Crystal record: BeHgGe2As4 (P1)

This crystal was built from BeZnGe2As4 (I-42m) by replacing Zn by Hg, then rearranging the Be and Ge atoms into a pattern of space group P1.

Method
The geometry is from r2SCAN (VASP, 500 eV cutoff). Values from PBEsol (GPAW) and the machine-learned potential PET-OMAD-S follow a separate relaxation.

Computing times, on virtual CPUs of a shared AMD EPYC server
Method | k-points | One run
r2SCAN (VASP) | 5×5×4 | not given
r2SCAN (GPAW) | 5×5×4 | 8.6 min on 8 CPUs
PBEsol (GPAW) | 5×5×4 | 3.8 min on 8 CPUs
PET-OMAD-S | n/a | under 1 s on 1 CPU
One run is the wall time to compute the 16-atom cell from scratch, at fixed geometry with those k-points, plus any analysis of its bands, orbitals and charges, which differs between methods.

Structure
The crystal is triclinic (P1). Its primitive cell in POSCAR format:
BeHgGe2As4
1.0
-2.833 2.8274 -5.6164
2.8253 -2.8295 -5.6135
-5.6614 -5.6601 -0.0049
Be Ge Hg As
2 4 2 8
Direct
0.9931 0.0082 0.9981
0.4903 0.0072 0.757
0.5059 0.4927 0.5028
0.0078 0.4957 0.2454
0.0003 0.4873 0.757
0.5022 0.0108 0.2439
0.4962 0.4678 0.9835
0.9999 0.0385 0.5109
0.6548 0.0793 0.9855
0.1284 0.6247 0.503
0.6225 0.6491 0.7382
0.1231 0.1187 0.2238
0.1044 0.6585 0.9985
0.603 0.1213 0.5144
0.1439 0.1154 0.7863
0.6243 0.6249 0.2517

Be has 4 As at 2.22 to 2.34 Å; Hg has 4 As at 2.54 to 2.70 Å; Ge has 4 As at 2.43 to 2.52 Å.

Stability
At 0 K, PET-OMAD-S finds no imaginary vibration in a supercell of 64 atoms. In r2SCAN another ordering, of space group Fmm2, lies 12 meV/atom lower.

Properties
Property | r2SCAN | PBEsol | PET-OMAD-S
Formation energy (eV/atom) | −0.070 | −0.020 | −0.030
Volume per atom (Å³) | 22.48 | 22.32 | 22.16
Bulk modulus (GPa) | n/a | n/a | 64

It has no band gap in r2SCAN.